Orthorhombic Sb4SeTe5 from first principles

The starting structure is that of Sb2Te3 (Immm), with 1/6 of the Te replaced by Se in one ordered arrangement.

Our DFT code relaxed the cell in PBEsol, with our DFT code's soft PAW datasets, plane waves to 420 eV, Gaussian smearing of 0.1 eV. That geometry also served for the hybrid HSE06 (VASP). A copy was also relaxed with the machine-learned potential MACE-MPA-0.

Computing times, on virtual CPUs of a shared AMD EPYC server
Method | k-points | One run
PBEsol (our DFT code) | 8×8×8 | 2.5 min on 2 CPUs
r2SCAN (VASP) | 8×8×8 | not given
HSE06 (VASP) | 8×8×8 | not given
MACE-MPA-0 | n/a | under 1 s on 1 CPU
One run is the wall time to compute the 10-atom cell from scratch, at fixed geometry with those k-points, plus any analysis of its bands, orbitals and charges, which differs between methods. HSE06 (VASP) takes its exact exchange from every second k-point along each axis.

HSE06 tends to make a metal's bands too wide and its moments too large, so a GGA is often nearer to measurement. The density of states is a broadened average over interpolated bands, and can be 20% or more from the value at the Fermi level itself.

data_Sb4SeTe5
_symmetry_space_group_name_H-M 'Imm2'
_symmetry_Int_Tables_number 44
_cell_length_a 4.328
_cell_length_b 6.172
_cell_length_c 22.219
_cell_angle_alpha 90
_cell_angle_beta 90
_cell_angle_gamma 90
loop_
_atom_site_label
_atom_site_fract_x
_atom_site_fract_y
_atom_site_fract_z
Se1 0 0 0.6963
Sb1 0 0.5 0.1072
Sb2 0.5 0 0.4017
Sb3 0 0.5 0.2941
Sb4 0.5 0 0.1994
Te1 0 0 0.8889
Te2 0 0 0.1056
Te3 0 0 0.3035
Te4 0 0 0.505
Te5 0 0.5 0.4984

At 0 K, PBEsol finds a vibration that is very soft or unstable.

Formation energy (eV/atom): PBEsol gives −0.012, MACE-MPA-0 gives −0.035
Volume per atom (Å³): PBEsol gives 29.68, MACE-MPA-0 gives 31.30
Density of states at E_F (states/eV per atom): PBEsol gives 0.64, HSE06 gives 0.55
Highest phonon at Γ (cm⁻¹): PBEsol gives 141, MACE-MPA-0 gives 130

It has no band gap in PBEsol, and the states at the Fermi level are mainly Sb p and Te p. It has none in HSE06 either.